Crystal record: Eu2MnGe2O7 (P-421m)

The starting structure is that of Ba2MgSi2O7 (P-421m), with Ba replaced by Eu, Si replaced by Ge, and Mg replaced by Mn.

VASP relaxed the atoms and the lattice in PBE+U, with PBE PAW potentials (O, Mn_pv, Ge_d, Eu), a 520 eV cutoff, Gaussian smearing of 0.05 eV, U = 3.9 eV on Mn d, U = 6 eV on Eu f and 3×3×4 k-points along the computed cell's own vectors. The spins are collinear and spin–orbit coupling is left out, so no moment has an orbital part. An atom's moment is the part within a sphere round it, so the atoms' moments needn't add up to the cell's. In a test, such moments on V to Ni lay typically 0.2 to 0.4 μB from measured ordered moments. In a test, a search of spin orders like the one below ended with antiparallel spins for three in four known antiferromagnets, and with parallel ones for seven in eight ferromagnets.

Computing times, on virtual CPUs of a shared Intel Xeon server
Method | k-points | Work | Runs | Total CPU time
PBE+U (VASP) | 3×3×4 | 1 cell of 24 atoms, relaxed | 5 | 5.3 h
A total includes any relaxation, mostly from another method's geometry, and further runs for band edges, spin states, other properties or references, whose cells and meshes can differ.

The PBE+U formation energy is against the pure elements, each relaxed by the same method but with no U on Mn. It includes the fitted corrections of Wang et al. (2021) that the Materials Project uses: −0.687 eV for each O and −1.668 eV for each Mn. In a test on known compounds, such values lay typically 0.05 eV per atom from measured enthalpies, and over 0.18 in one case of ten. It doesn't show whether the crystal is stable against other compounds.

The crystal is tetragonal (P-421m). Its 24-atom cell in JSON:
{"lattice_angstrom": [[8.3876, 0.0, 0.0], [0.0, 8.3876, 0.0], [0.0, 0.0, 5.398]], "species": ["O", "O", "O", "O", "O", "O", "O", "O", "O", "O", "O", "O", "O", "O", "Mn", "Mn", "Ge", "Ge", "Ge", "Ge", "Eu", "Eu", "Eu", "Eu"], "fractional": [[0.4189, 0.6838, 0.7824], [0.5811, 0.3162, 0.7824], [0.3162, 0.4189, 0.2176], [0.6838, 0.5811, 0.2176], [0.1838, 0.9189, 0.7824], [0.9189, 0.8162, 0.2176], [0.0811, 0.1838, 0.2176], [0.8162, 0.0811, 0.7824], [0.3601, 0.8601, 0.2664], [0.8601, 0.6399, 0.7336], [0.0, 0.5, 0.1886], [0.5, 0.0, 0.8114], [0.6399, 0.1399, 0.2664], [0.1399, 0.3601, 0.7336], [0.0, 0.0, 0.0], [0.5, 0.5, 0.0], [0.3587, 0.8587, 0.9433], [0.6413, 0.1413, 0.9433], [0.8587, 0.6413, 0.0567], [0.1413, 0.3587, 0.0567], [0.1666, 0.6666, 0.5063], [0.6666, 0.8334, 0.4937], [0.3334, 0.1666, 0.4937], [0.8334, 0.3334, 0.5063]]}

Spin moments in μB, in the same order of atoms:
PBE+U: 0.01 0.01 0.01 0.01 0.01 0.01 0.01 0.01 −0.01 −0.01 −0.01 −0.01 −0.01 −0.01 4.58 4.58 0.01 0.01 0.01 0.01 6.74 6.74 6.74 6.74

Net spin moment of the 24-atom cell: PBE+U gives 38.00 μB
Formation energy: PBE+U gives −2.589 eV/atom
Volume: PBE+U gives 15.82 Å³ per atom

In PBE+U the state given has parallel spins, and a gap at the computed k-points. Its spins started with sizes of 5 μB on Mn and 7 μB on Eu. The crystal was first relaxed from a start with parallel spins, and two other patterns of signs were then tried at that geometry. The first state is the one given. The nearest other had antiparallel spins that don't cancel, with a net moment of 18.00 μB for this cell, and lay within 1 meV per atom of Eu or Mn of it, above or below. So small a difference leaves the true order open. The relaxation kept the symmetry of the atoms and their starting spins. Any distortions of under 0.02 Å were then averaged out.